Relaxed structures: SiGe

One point defect at a time was put into SiGe: Si vacancy; Si-on-Ge antisite; H interstitial. The perfect cell has 54 atoms. Its lattice was held, and the atoms relaxed.

A neutral Si vacancy in SiGe (F-43m), 54-atom cell, spin-polarized, relaxed in PBE:
{"group": "F-43m", "cell": {"a": 16.798}, "sites": [["Ge", "4c", 0.25, 0.25, 0.25], ["Ge", "16e", 0.0778, 0.0778, 0.9222], ["Ge", "16e", 0.0831, 0.0831, 0.5831], ["Ge", "24g", 0.0837, 0.25, 0.75], ["Ge", "48h", 0.0835, 0.2497, 0.0835], ["Si", "16e", 0.1666, 0.1666, 0.6666], ["Si", "16e", 0.1667, 0.1667, 0.3333], ["Si", "24f", 0, 0, 0.3329], ["Si", "48h", 0.0002, 0.1649, 0.8351]]}

A neutral Si-on-Ge antisite in SiGe (F-43m), 54-atom cell, relaxed in PBE:
{"group": "F-43m", "cell": {"a": 16.798}, "sites": [["Ge", "16e", 0.1667, 0.1667, 0.3333], ["Ge", "16e", 0.1667, 0.1667, 0.6667], ["Ge", "24f", 0, 0, 0.3333], ["Ge", "48h", 0, 0.1664, 0.8336], ["Si", "4a", 0, 0, 0], ["Si", "4d", 0.25, 0.25, 0.75], ["Si", "16e", 0.082, 0.082, 0.082], ["Si", "16e", 0.0833, 0.0833, 0.4167], ["Si", "24g", 0.0833, 0.25, 0.25], ["Si", "48h", 0.0834, 0.0834, 0.75]]}

A neutral H interstitial in SiGe (F-43m), 54-atom cell, spin-polarized, relaxed in PBE:
{"group": "R3m", "cell": {"a": 11.878, "c": 29.095}, "sites": [["Ge", "3a", 0, 0, 0.166], ["Ge", "3a", 0, 0, 0.4829], ["Ge", "3a", 0, 0, 0.8327], ["Ge", "9b", 0.1102, 0.5551, 0.0539], ["Ge", "9b", 0.111, 0.5555, 0.3883], ["Ge", "9b", 0.1111, 0.5555, 0.7214], ["Ge", "9b", 0.2195, 0.4389, 0.2786], ["Ge", "9b", 0.222, 0.111, 0.9439], ["Ge", "9b", 0.2222, 0.4444, 0.9437], ["Ge", "18c", 0.0001, 0.3325, 0.166], ["H", "3a", 0, 0, 0.542], ["Si", "3a", 0, 0, 0.2493], ["Si", "3a", 0, 0, 0.5965], ["Si", "3a", 0, 0, 0.916], ["Si", "9b", 0.1047, 0.5524, 0.1364], ["Si", "9b", 0.1109, 0.2218, 0.138], ["Si", "9b", 0.1111, 0.2222, 0.8049], ["Si", "9b", 0.2219, 0.111, 0.6943], ["Si", "9b", 0.2222, 0.4444, 0.027], ["Si", "9b", 0.2222, 0.4444, 0.6939], ["Si", "18c", 0.0007, 0.3339, 0.5826]]}
